Relaxed structures: MoTaS4

A uniaxial stress strained MoTaS4 along [0001]. Positive strain is tensile. The atoms and the rest of the lattice relaxed, so that the only stress is the imposed one.

MoTaS4 (P-6m2), -0.5% uniaxial strain along [0001], relaxed in r2SCAN+rVV10 (VASP):
{"group": "P-6m2", "cell": {"a": 3.254, "c": 12.271}, "sites": [["Mo", "1b", 0, 0, 0.5], ["S", "2g", 0, 0, 0.1285], ["S", "2h", "1/3", "2/3", 0.3754], ["Ta", "1c", "1/3", "2/3", 0]]}

MoTaS4 (P-6m2), -0.5% uniaxial strain along [0001], relaxed in rev-vdW-DF2 (VASP):
{"group": "P-6m2", "cell": {"a": 3.246, "c": 12.173}, "sites": [["Mo", "1b", 0, 0, 0.5], ["S", "2g", 0, 0, 0.1308], ["S", "2h", "1/3", "2/3", 0.3735], ["Ta", "1c", "1/3", "2/3", 0]]}

MoTaS4 (P-6m2), -0.5% uniaxial strain along [0001], relaxed in LDA (SIESTA):
{"group": "P-6m2", "cell": {"a": 3.196, "c": 11.792}, "sites": [["Mo", "1b", 0, 0, 0.5], ["S", "2g", 0, 0, 0.1338], ["S", "2h", "1/3", "2/3", 0.3699], ["Ta", "1c", "1/3", "2/3", 0]]}

MoTaS4 (P-6m2), -1% uniaxial strain along [0001], relaxed in r2SCAN+rVV10 (VASP):
{"group": "P-6m2", "cell": {"a": 3.254, "c": 12.209}, "sites": [["Mo", "1b", 0, 0, 0.5], ["S", "2g", 0, 0, 0.129], ["S", "2h", "1/3", "2/3", 0.3749], ["Ta", "1c", "1/3", "2/3", 0]]}

MoTaS4 (P-6m2), -1% uniaxial strain along [0001], relaxed in rev-vdW-DF2 (VASP):
{"group": "P-6m2", "cell": {"a": 3.247, "c": 12.111}, "sites": [["Mo", "1b", 0, 0, 0.5], ["S", "2g", 0, 0, 0.1313], ["S", "2h", "1/3", "2/3", 0.3729], ["Ta", "1c", "1/3", "2/3", 0]]}

MoTaS4 (P-6m2), -1% uniaxial strain along [0001], relaxed in LDA (SIESTA):
{"group": "P-6m2", "cell": {"a": 3.197, "c": 11.733}, "sites": [["Mo", "1b", 0, 0, 0.5], ["S", "2g", 0, 0, 0.1344], ["S", "2h", "1/3", "2/3", 0.3693], ["Ta", "1c", "1/3", "2/3", 0]]}

MoTaS4 (P-6m2), -1.5% uniaxial strain along [0001], relaxed in r2SCAN+rVV10 (VASP):
{"group": "P-6m2", "cell": {"a": 3.255, "c": 12.147}, "sites": [["Mo", "1b", 0, 0, 0.5], ["S", "2g", 0, 0, 0.1296], ["S", "2h", "1/3", "2/3", 0.3743], ["Ta", "1c", "1/3", "2/3", 0]]}

MoTaS4 (P-6m2), -1.5% uniaxial strain along [0001], relaxed in rev-vdW-DF2 (VASP):
{"group": "P-6m2", "cell": {"a": 3.248, "c": 12.05}, "sites": [["Mo", "1b", 0, 0, 0.5], ["S", "2g", 0, 0, 0.1319], ["S", "2h", "1/3", "2/3", 0.3723], ["Ta", "1c", "1/3", "2/3", 0]]}

MoTaS4 (P-6m2), -1.5% uniaxial strain along [0001], relaxed in LDA (SIESTA):
{"group": "P-6m2", "cell": {"a": 3.198, "c": 11.674}, "sites": [["Mo", "1b", 0, 0, 0.5], ["S", "2g", 0, 0, 0.135], ["S", "2h", "1/3", "2/3", 0.3688], ["Ta", "1c", "1/3", "2/3", 0]]}

MoTaS4 (P-6m2), -1.5% uniaxial strain along [0001], other dimensions held, relaxed in r2SCAN+rVV10 (VASP):
{"group": "P-6m2", "cell": {"a": 3.254, "c": 12.147}, "sites": [["Mo", "1b", 0, 0, 0.5], ["S", "2g", 0, 0, 0.1296], ["S", "2h", "1/3", "2/3", 0.3743], ["Ta", "1c", "1/3", "2/3", 0]]}

MoTaS4 (P-6m2), -1.5% uniaxial strain along [0001], other dimensions held, relaxed in rev-vdW-DF2 (VASP):
{"group": "P-6m2", "cell": {"a": 3.244, "c": 12.05}, "sites": [["Mo", "1b", 0, 0, 0.5], ["S", "2g", 0, 0, 0.132], ["S", "2h", "1/3", "2/3", 0.3723], ["Ta", "1c", "1/3", "2/3", 0]]}

MoTaS4 (P-6m2), -1.5% uniaxial strain along [0001], other dimensions held, relaxed in LDA (SIESTA):
{"group": "P-6m2", "cell": {"a": 3.195, "c": 11.674}, "sites": [["Mo", "1b", 0, 0, 0.5], ["S", "2g", 0, 0, 0.1351], ["S", "2h", "1/3", "2/3", 0.3687], ["Ta", "1c", "1/3", "2/3", 0]]}
